Relaxed structures: K2BaPtO4

Biaxial strain was applied to K2BaPtO4 in the (001) plane. Positive strain is tensile. The atoms and the rest of the lattice relaxed, so that the only stress is the imposed one.

K2BaPtO4 (I-4m2), relaxed in PBEsol (VASP):
{"group": "I-4m2", "cell": {"a": 6.261, "c": 6.939}, "sites": [["Ba", "2b", 0, 0, 0.5], ["K", "2a", 0, 0, 0], ["K", "2d", 0, 0.5, 0.75], ["O", "8h", 0.2171, 0.2829, 0.25], ["Pt", "2c", 0, 0.5, 0.25]]}

K2BaPtO4 (I-4m2), relaxed in WC (GPAW):
{"group": "I-4m2", "cell": {"a": 6.263, "c": 6.984}, "sites": [["Ba", "2b", 0, 0, 0.5], ["K", "2a", 0, 0, 0], ["K", "2d", 0, 0.5, 0.75], ["O", "8h", 0.2168, 0.2832, 0.25], ["Pt", "2c", 0, 0.5, 0.25]]}

K2BaPtO4 (I-4m2), relaxed in BEEF-vdW (VASP):
{"group": "I-4m2", "cell": {"a": 6.409, "c": 7.166}, "sites": [["Ba", "2b", 0, 0, 0.5], ["K", "2a", 0, 0, 0], ["K", "2d", 0, 0.5, 0.75], ["O", "8h", 0.2158, 0.2842, 0.25], ["Pt", "2c", 0, 0.5, 0.25]]}

K2BaPtO4 (I-4m2), relaxed in SCAN (VASP):
{"group": "I-4m2", "cell": {"a": 6.275, "c": 6.983}, "sites": [["Ba", "2b", 0, 0, 0.5], ["K", "2a", 0, 0, 0], ["K", "2d", 0, 0.5, 0.75], ["O", "8h", 0.2158, 0.2842, 0.25], ["Pt", "2c", 0, 0.5, 0.25]]}

K2BaPtO4 (I-4m2), -2% biaxial strain in the (001) plane, relaxed in r2SCAN (VASP):
{"group": "I-4m2", "cell": {"a": 6.174, "c": 7.099}, "sites": [["Ba", "2b", 0, 0, 0.5], ["K", "2a", 0, 0, 0], ["K", "2d", 0, 0.5, 0.75], ["O", "8h", 0.2194, 0.2806, 0.25], ["Pt", "2c", 0, 0.5, 0.25]]}

K2BaPtO4 (I-4m2), -2% biaxial strain in the (001) plane, relaxed in PBEsol (VASP):
{"group": "I-4m2", "cell": {"a": 6.136, "c": 7.038}, "sites": [["Ba", "2b", 0, 0, 0.5], ["K", "2a", 0, 0, 0], ["K", "2d", 0, 0.5, 0.75], ["O", "8h", 0.2201, 0.2799, 0.25], ["Pt", "2c", 0, 0.5, 0.25]]}

K2BaPtO4 (I-4m2), -1% biaxial strain in the (001) plane, relaxed in r2SCAN (VASP):
{"group": "I-4m2", "cell": {"a": 6.237, "c": 7.048}, "sites": [["Ba", "2b", 0, 0, 0.5], ["K", "2a", 0, 0, 0], ["K", "2d", 0, 0.5, 0.75], ["O", "8h", 0.218, 0.282, 0.25], ["Pt", "2c", 0, 0.5, 0.25]]}

K2BaPtO4 (I-4m2), -1% biaxial strain in the (001) plane, relaxed in PBEsol (VASP):
{"group": "I-4m2", "cell": {"a": 6.198, "c": 6.987}, "sites": [["Ba", "2b", 0, 0, 0.5], ["K", "2a", 0, 0, 0], ["K", "2d", 0, 0.5, 0.75], ["O", "8h", 0.2187, 0.2813, 0.25], ["Pt", "2c", 0, 0.5, 0.25]]}

K2BaPtO4 (I-4m2), +1% biaxial strain in the (001) plane, relaxed in r2SCAN (VASP):
{"group": "I-4m2", "cell": {"a": 6.363, "c": 6.95}, "sites": [["Ba", "2b", 0, 0, 0.5], ["K", "2a", 0, 0, 0], ["K", "2d", 0, 0.5, 0.75], ["O", "8h", 0.215, 0.285, 0.25], ["Pt", "2c", 0, 0.5, 0.25]]}

K2BaPtO4 (I-4m2), +1% biaxial strain in the (001) plane, relaxed in PBEsol (VASP):
{"group": "I-4m2", "cell": {"a": 6.323, "c": 6.892}, "sites": [["Ba", "2b", 0, 0, 0.5], ["K", "2a", 0, 0, 0], ["K", "2d", 0, 0.5, 0.75], ["O", "8h", 0.2156, 0.2844, 0.25], ["Pt", "2c", 0, 0.5, 0.25]]}

K2BaPtO4 (I-4m2), +2% biaxial strain in the (001) plane, relaxed in r2SCAN (VASP):
{"group": "I-4m2", "cell": {"a": 6.426, "c": 6.904}, "sites": [["Ba", "2b", 0, 0, 0.5], ["K", "2a", 0, 0, 0], ["K", "2d", 0, 0.5, 0.75], ["O", "8h", 0.2134, 0.2866, 0.25], ["Pt", "2c", 0, 0.5, 0.25]]}

K2BaPtO4 (I-4m2), +2% biaxial strain in the (001) plane, relaxed in PBEsol (VASP):
{"group": "I-4m2", "cell": {"a": 6.386, "c": 6.847}, "sites": [["Ba", "2b", 0, 0, 0.5], ["K", "2a", 0, 0, 0], ["K", "2d", 0, 0.5, 0.75], ["O", "8h", 0.214, 0.286, 0.25], ["Pt", "2c", 0, 0.5, 0.25]]}

K2BaPtO4 (I-4m2), +2% biaxial strain in the (001) plane, relaxed in WC (GPAW):
{"group": "I-4m2", "cell": {"a": 6.388, "c": 6.895}, "sites": [["Ba", "2b", 0, 0, 0.5], ["K", "2a", 0, 0, 0], ["K", "2d", 0, 0.5, 0.75], ["O", "8h", 0.2137, 0.2863, 0.25], ["Pt", "2c", 0, 0.5, 0.25]]}

K2BaPtO4 (I-4m2), +2% biaxial strain in the (001) plane, relaxed in BEEF-vdW (VASP):
{"group": "I-4m2", "cell": {"a": 6.538, "c": 7.083}, "sites": [["Ba", "2b", 0, 0, 0.5], ["K", "2a", 0, 0, 0], ["K", "2d", 0, 0.5, 0.75], ["O", "8h", 0.2128, 0.2872, 0.25], ["Pt", "2c", 0, 0.5, 0.25]]}

K2BaPtO4 (I-4m2), +2% biaxial strain in the (001) plane, relaxed in SCAN (VASP):
{"group": "I-4m2", "cell": {"a": 6.398, "c": 6.887}, "sites": [["Ba", "2b", 0, 0, 0.5], ["K", "2a", 0, 0, 0], ["K", "2d", 0, 0.5, 0.75], ["O", "8h", 0.2128, 0.2872, 0.25], ["Pt", "2c", 0, 0.5, 0.25]]}

K2BaPtO4 (I-4m2), +2% biaxial strain in the (001) plane, other dimensions held, relaxed in r2SCAN (VASP):
{"group": "I-4m2", "cell": {"a": 6.426, "c": 6.998}, "sites": [["Ba", "2b", 0, 0, 0.5], ["K", "2a", 0, 0, 0], ["K", "2d", 0, 0.5, 0.75], ["O", "8h", 0.2135, 0.2865, 0.25], ["Pt", "2c", 0, 0.5, 0.25]]}

K2BaPtO4 (I-4m2), +2% biaxial strain in the (001) plane, other dimensions held, relaxed in PBEsol (VASP):
{"group": "I-4m2", "cell": {"a": 6.386, "c": 6.938}, "sites": [["Ba", "2b", 0, 0, 0.5], ["K", "2a", 0, 0, 0], ["K", "2d", 0, 0.5, 0.75], ["O", "8h", 0.214, 0.286, 0.25], ["Pt", "2c", 0, 0.5, 0.25]]}
